Monoclinic AgFeGa4Se8 from first principles

The starting structure is that of MnGa2Se4 (I-42m), with Mn replaced by equal parts of Ag and Fe in one ordered arrangement.

PBE: plane-wave DFT, gave the structure
PET-OMat-S: machine-learned potential, relaxed for itself

Computing times, on virtual CPUs of a shared Intel Xeon (Granite Rapids) server
Method | k-points | One run
PBE | 6×6×3 | 2.3 min on 12 CPUs
PET-OMat-S | n/a | under 1 s on 1 CPU
One run is the wall time to compute the 14-atom cell from scratch, at fixed geometry with those k-points, plus any analysis of its bands, orbitals and charges, which differs between methods.

The density of states is a broadened average over interpolated bands, and can be 20% or more from the value at the Fermi level itself. The spins were started parallel, and another order may lie lower. The k-mesh alone can make changes of about 3% in the density of states, so its trend here is hardly resolved.

Monoclinic, C2 (No. 5), with a = 12.979 Å, b = 5.485 Å, c = 10.922 Å, β = 114.7°
Fe 2b (0, 0.511, 1/2)
Ga 4c (0.2493, 0.012, 0.6263), 4c (0.2496, 0.985, 0.1223)
Se 4c (0.1187, 0.253, 0.4300), 4c (0.3793, 0.258, 0.3108), 4c (0.3755, 0.708, 0.0772), 4c (0.1235, 0.781, 0.2032)
Ag 2a (0, 0.495, 0)

Property | Method and value
Formation energy (eV/atom) | PBE gives −0.441, PET-OMat-S gives −0.439
Spin moment per atom (μB) | PBE gives 0.29
Volume per atom (Å³) | PBE gives 25.22, PET-OMat-S gives 25.33
Bulk modulus (GPa) | PET-OMat-S gives 34
Density of states within 0.4 eV of E_F (states/eV per atom) | PBE gives 0.36

It has no band gap in PBE, and the states at the Fermi level are mainly Se p and Fe d.

At 0 K, PET-OMat-S finds no imaginary vibration in a supercell of 56 atoms.